Relaxed structures: Sr2InSi

Superlattices of Sr2InSi and Sr2CdSi were built with (001) interfaces. Each has n planes of In and then n of Cd, and n was varied. Indices refer to the conventional cell of the ordered crystal (Amm2). Each stands free: its atoms and lattice relaxed, so the two kinds of layer share one in-plane lattice. The two pure crystals are given unstrained, in the same structure.

Sr2InSi (Amm2), relaxed in PBEsol (VASP):
{"group": "Amm2", "cell": {"a": 4.385, "b": 4.746, "c": 11.908}, "sites": [["In", "2a", 0, 0, 0.2966], ["Si", "2b", 0.5, 0, 0.4335], ["Sr", "2a", 0, 0, 0.0005], ["Sr", "2b", 0.5, 0, 0.7179]]}

Sr2InSi (Amm2), relaxed in revTPSS (VASP):
{"group": "Amm2", "cell": {"a": 4.418, "b": 4.769, "c": 12.019}, "sites": [["In", "2a", 0, 0, 0.2965], ["Si", "2b", 0.5, 0, 0.4331], ["Sr", "2a", 0, 0, 0], ["Sr", "2b", 0.5, 0, 0.719]]}

Sr2InSi (Amm2), relaxed in r2SCAN-L (VASP):
{"group": "Amm2", "cell": {"a": 4.426, "b": 4.809, "c": 11.982}, "sites": [["In", "2a", 0, 0, 0.2962], ["Si", "2b", 0.5, 0, 0.4343], ["Sr", "2a", 0, 0, 0.9997], ["Sr", "2b", 0.5, 0, 0.7184]]}

Sr4CdInSi2 (Pmm2), 1 + 1 superlattice, relaxed in PBEsol (VASP):
{"group": "Pmm2", "cell": {"a": 4.435, "b": 4.686, "c": 11.867}, "sites": [["Cd", "1a", 0, 0, 0.302], ["In", "1b", 0, 0.5, 0.7968], ["Si", "1c", 0.5, 0, 0.4308], ["Si", "1d", 0.5, 0.5, 0.9328], ["Sr", "1a", 0, 0, 0.003], ["Sr", "1b", 0, 0.5, 0.4992], ["Sr", "1c", 0.5, 0, 0.7133], ["Sr", "1d", 0.5, 0.5, 0.2193]]}

Sr4CdInSi2 (Pmm2), 1 + 1 superlattice, relaxed in revTPSS (VASP):
{"group": "Pmm2", "cell": {"a": 4.469, "b": 4.717, "c": 11.993}, "sites": [["Cd", "1a", 0, 0, 0.302], ["In", "1b", 0, 0.5, 0.7967], ["Si", "1c", 0.5, 0, 0.4309], ["Si", "1d", 0.5, 0.5, 0.932], ["Sr", "1a", 0, 0, 0.0025], ["Sr", "1b", 0, 0.5, 0.4986], ["Sr", "1c", 0.5, 0, 0.7141], ["Sr", "1d", 0.5, 0.5, 0.2203]]}

Sr4CdInSi2 (Pmm2), 1 + 1 superlattice, relaxed in r2SCAN-L (VASP):
{"group": "Pmm2", "cell": {"a": 4.479, "b": 4.74, "c": 11.961}, "sites": [["Cd", "1a", 0, 0, 0.3008], ["In", "1b", 0, 0.5, 0.7961], ["Si", "1c", 0.5, 0, 0.4327], ["Si", "1d", 0.5, 0.5, 0.9331], ["Sr", "1a", 0, 0, 0.0017], ["Sr", "1b", 0, 0.5, 0.4988], ["Sr", "1c", 0.5, 0, 0.7141], ["Sr", "1d", 0.5, 0.5, 0.2199]]}

Sr4CdInSi2 (Pmm2), 2 + 2 superlattice, relaxed in r2SCAN (VASP):
{"group": "Pmm2", "cell": {"a": 4.49, "b": 4.763, "c": 23.929}, "sites": [["Cd", "1a", 0, 0, 0.1517], ["Cd", "1b", 0, 0.5, 0.4012], ["In", "1a", 0, 0, 0.6477], ["In", "1b", 0, 0.5, 0.8985], ["Si", "1c", 0.5, 0, 0.2155], ["Si", "1c", 0.5, 0, 0.7158], ["Si", "1d", 0.5, 0.5, 0.4645], ["Si", "1d", 0.5, 0.5, 0.9665], ["Sr", "1a", 0, 0, 0.0015], ["Sr", "1a", 0, 0, 0.4987], ["Sr", "1b", 0, 0.5, 0.2505], ["Sr", "1b", 0, 0.5, 0.7497], ["Sr", "1c", 0.5, 0, 0.3585], ["Sr", "1c", 0.5, 0, 0.8595], ["Sr", "1d", 0.5, 0.5, 0.1108], ["Sr", "1d", 0.5, 0.5, 0.6068]]}

Sr4CdInSi2 (Pmm2), 2 + 2 superlattice, relaxed in PBEsol (VASP):
{"group": "Pmm2", "cell": {"a": 4.438, "b": 4.698, "c": 23.665}, "sites": [["Cd", "1a", 0, 0, 0.1516], ["Cd", "1b", 0, 0.5, 0.4007], ["In", "1a", 0, 0, 0.6474], ["In", "1b", 0, 0.5, 0.8986], ["Si", "1c", 0.5, 0, 0.2157], ["Si", "1c", 0.5, 0, 0.716], ["Si", "1d", 0.5, 0.5, 0.4643], ["Si", "1d", 0.5, 0.5, 0.967], ["Sr", "1a", 0, 0, 0.0022], ["Sr", "1a", 0, 0, 0.4987], ["Sr", "1b", 0, 0.5, 0.2509], ["Sr", "1b", 0, 0.5, 0.75], ["Sr", "1c", 0.5, 0, 0.358], ["Sr", "1c", 0.5, 0, 0.8592], ["Sr", "1d", 0.5, 0.5, 0.1107], ["Sr", "1d", 0.5, 0.5, 0.6062]]}

Sr2CdSi (Amm2), relaxed in PBEsol (VASP):
{"group": "Amm2", "cell": {"a": 4.495, "b": 4.67, "c": 11.702}, "sites": [["Cd", "2a", 0, 0, 0.3019], ["Si", "2b", 0.5, 0, 0.4293], ["Sr", "2a", 0, 0, 0.0008], ["Sr", "2b", 0.5, 0, 0.7166]]}

Sr2CdSi (Amm2), relaxed in r2SCAN-L (VASP):
{"group": "Amm2", "cell": {"a": 4.544, "b": 4.709, "c": 11.827}, "sites": [["Cd", "2a", 0, 0, 0.3005], ["Si", "2b", 0.5, 0, 0.4307], ["Sr", "2a", 0, 0, 0], ["Sr", "2b", 0.5, 0, 0.7174]]}
